Relaxed structures: Cs2P2MnSe6

The amount of As in Cs2P2MnSe6 was varied, by putting it in place of one Se atom (site 2 of 3) in cells of 44 and 22 atoms. In each cell the atoms and the lattice relaxed.

Cs2P2MnSe6 (P21/c), spin-polarized, relaxed in r2SCAN:
{"group": "P2_1/c", "cell": {"a": 6.468, "b": 13.192, "c": 10.05, "beta": 126.54}, "sites": [["Cs", "4e", 0.2788, 0.1708, 0.5241], ["Mn", "2a", 0, 0, 0], ["P", "4e", 0.3396, 0.5387, 0.3825], ["Se", "4e", 0.028, 0.0725, 0.7567], ["Se", "4e", 0.2251, 0.666, 0.4644], ["Se", "4e", 0.4875, 0.0779, 0.2414]]}

Cs2P2MnSe6 (P21/c), spin-polarized, relaxed in PBEsol:
{"group": "P2_1/c", "cell": {"a": 6.36, "b": 12.844, "c": 9.812, "beta": 126.49}, "sites": [["Cs", "4e", 0.2792, 0.1718, 0.5245], ["Mn", "2a", 0, 0, 0], ["P", "4e", 0.3374, 0.5392, 0.3801], ["Se", "4e", 0.0214, 0.076, 0.7528], ["Se", "4e", 0.2215, 0.6704, 0.4645], ["Se", "4e", 0.4793, 0.0775, 0.2436]]}

Cs2P2MnSe6 (P21/c), spin-polarized, relaxed in HSE06:
{"group": "P2_1/c", "cell": {"a": 6.527, "b": 13.273, "c": 10.141, "beta": 126.21}, "sites": [["Cs", "4e", 0.2771, 0.1716, 0.5249], ["Mn", "2a", 0, 0, 0], ["P", "4e", 0.3437, 0.5378, 0.3844], ["Se", "4e", 0.0355, 0.0718, 0.7601], ["Se", "4e", 0.2264, 0.6645, 0.462], ["Se", "4e", 0.4843, 0.076, 0.2383]]}

As substituting for Se (site 2 of 3) in Cs2P2MnSe6 (P21/c), 4.17% As, spin-polarized, relaxed in r2SCAN:
44
Lattice="6.0155 0.014 -8.0633 6.9104 0.0135 8.0501 -6.4905 -13.2167 0.009" pbc="T T T"
Mn 6.016 0.015 -8.061
Se 1.23 -12.149 -6.123
Se 4.376 -0.937 -6.085
Se 4.62 -4.408 -4.303
Cs 7.795 -2.21 -4.273
Mn 2.946 -6.571 -4.086
Cs -1.771 -10.982 -3.802
Se 1.399 -8.801 -3.788
P 0.129 -7.159 -3.072
P 6.596 -7.061 -3.139
Se 7.954 -5.584 -2.229
Se 1.407 -5.67 -2.08
Se 1.616 -12.245 -1.969
Se -1.644 -7.753 -1.982
Se 4.837 -7.621 -2.029
Se 4.764 -1.039 -1.938
P 9.367 -0.49 -0.953
P 2.903 -0.508 -0.949
Se 1.673 -2.185 -0.281
Se 8.139 -2.17 -0.286
Cs -1.638 -4.386 -0.22
Cs 4.839 -4.336 -0.138
Mn -0.024 -13.2 0.003
Cs 1.603 -8.85 0.162
Cs 8.082 -8.823 0.178
Se -1.7 -11.008 0.276
Se 4.768 -10.996 0.284
P -2.923 -12.688 0.95
P 3.538 -12.676 0.951
Se 1.673 -12.16 1.944
Se 1.653 -5.52 1.998
Se 4.829 -0.93 1.97
Se -1.418 -7.585 2.095
Se 8.087 -5.534 2.067
Se 4.978 -7.593 2.22
P -0.157 -6.072 3.044
P 6.261 -6.041 3.168
Cs 8.228 -2.239 3.822
As 4.859 -4.497 3.863
Mn 3.448 -6.592 3.986
Cs -1.369 -10.948 4.243
Se 1.885 -8.693 4.216
Se 2.06 -12.252 6.081
Se 5.217 -1.015 6.118

As substituting for Se (site 2 of 3) in Cs2P2MnSe6 (P21/c), 4.17% As, spin-polarized, relaxed in PBEsol:
44
Lattice="5.8743 0.009 -7.8536 6.8194 0.0193 7.8938 -6.3755 -12.8723 -0.0267" pbc="T T T"
Mn 5.874 0.001 -7.846
Se 1.109 -11.833 -5.976
Se 4.277 -0.97 -5.893
Se 4.497 -4.235 -4.199
Cs 7.622 -2.148 -4.151
Mn 2.888 -6.409 -3.972
Cs -1.743 -10.702 -3.716
Se 1.383 -8.626 -3.698
P 0.11 -6.978 -2.989
P 6.458 -6.872 -3.04
Se 7.84 -5.396 -2.146
Se 1.57 -11.873 -1.958
Se 4.658 -7.409 -1.968
Se 1.384 -5.479 -1.999
Se -1.694 -7.561 -1.929
Se 4.745 -1.018 -1.881
P 2.85 -0.507 -0.931
P 9.195 -0.482 -0.911
Se 1.626 -2.191 -0.258
Cs -1.62 -4.267 -0.219
Se 7.965 -2.164 -0.241
Cs 4.759 -4.216 -0.12
Mn -0.026 -12.851 -0.007
Se -1.654 -10.661 0.244
Cs 1.586 -8.616 0.166
Cs 7.929 -8.593 0.205
Se 4.708 -10.658 0.29
P -2.87 -12.348 0.925
P 3.473 -12.34 0.957
Se 1.576 -11.844 1.913
Se 1.717 -5.358 1.947
Se -1.396 -7.428 1.998
Se 8.015 -5.391 2.026
Se 4.763 -0.945 1.981
Se 4.886 -7.454 2.168
P -0.137 -5.895 2.932
P 6.154 -5.87 3.1
As 4.736 -4.341 3.819
Cs 8.056 -2.199 3.762
Mn 3.412 -6.426 3.902
Cs -1.307 -10.65 4.137
Se 1.904 -8.495 4.106
Se 2.03 -11.897 5.908
Se 5.219 -0.983 5.987

As substituting for Se (site 2 of 3) in Cs2P2MnSe6 (P21/c), 8.33% As, spin-polarized, relaxed in r2SCAN:
22
Lattice="-6.5096 -0.019 -0.0568 -0.5308 0.0064 -8.0257 -0.0392 -13.2189 0.0128" pbc="T T T"
Mn -7.027 -0.012 -8.066
Cs -5.325 -8.855 -7.95
Se -2.237 -11.024 -7.738
P -3.485 -12.695 -7.077
Se -5.368 -12.163 -6.126
Se -5.532 -5.517 -6.104
Se -2.197 -0.934 -6.044
Se -2.036 -7.653 -5.772
P -0.79 -6.059 -4.858
Mn -3.719 -6.5 -4.324
Cs -5.278 -2.233 -4.288
As -2.184 -4.523 -4.148
Se -5.052 -8.699 -3.99
Cs -1.802 -10.977 -3.764
P -6.392 -7.164 -3.138
Se -4.992 -5.642 -2.327
Se -4.862 -12.293 -1.998
Se -1.679 -1.043 -1.917
Se -1.396 -7.845 -1.749
P -3.562 -0.522 -0.962
Se -4.805 -2.196 -0.306
Cs -1.657 -4.393 -0.168

As substituting for Se (site 2 of 3) in Cs2P2MnSe6 (P21/c), 8.33% As, spin-polarized, relaxed in PBEsol:
22
Lattice="-6.3998 -0.0227 -0.0771 -0.5485 -0.0072 -7.8476 -0.0468 -12.858 -0.0093" pbc="T T T"
Mn -6.942 -0.038 -7.897
Cs -5.26 -8.612 -7.807
Se -2.214 -10.682 -7.604
P -3.466 -12.353 -6.929
Se -5.382 -11.83 -6.022
Se -5.407 -5.345 -6.026
Se -2.18 -0.967 -5.872
Se -2.027 -7.504 -5.692
P -0.806 -5.881 -4.781
Mn -3.673 -6.329 -4.289
Cs -5.243 -2.18 -4.22
As -2.21 -4.356 -4.054
Se -4.943 -8.499 -3.968
Cs -1.781 -10.688 -3.685
P -6.296 -6.981 -3.093
Se -4.864 -5.46 -2.312
Se -4.82 -11.935 -2.021
Se -1.596 -1.03 -1.877
Se -1.397 -7.675 -1.667
P -3.511 -0.525 -0.96
Se -4.751 -2.202 -0.288
Cs -1.625 -4.281 -0.168

As substituting for Se (site 2 of 3) in Cs2P2MnSe6 (P21/c), 8.33% As, spin-polarized, relaxed in HSE06:
22
Lattice="-6.5811 -0.0507 -0.0582 -0.5374 0.0092 -8.1342 -0.1038 -13.3269 0.0217" pbc="T T T"
Mn -7.202 -13.361 -8.16
Cs -5.473 -8.957 -8.048
Se -2.355 -11.135 -7.837
P -3.593 -12.81 -7.189
Se -5.476 -12.294 -6.232
Se -2.223 -0.913 -6.158
Se -5.658 -5.592 -6.147
Se -2.064 -7.701 -5.817
P -0.82 -6.127 -4.894
Mn -3.81 -6.602 -4.375
Cs -5.261 -2.26 -4.37
As -2.234 -4.597 -4.187
Se -5.188 -8.798 -4.043
Cs -1.919 -11.059 -3.779
P -6.495 -7.251 -3.19
Se -5.109 -5.735 -2.37
Se -4.959 -12.434 -1.991
Se -1.702 -1.044 -1.918
Se -1.435 -7.891 -1.804
P -3.584 -0.533 -0.957
Se -4.824 -2.208 -0.315
Cs -1.671 -4.434 -0.181
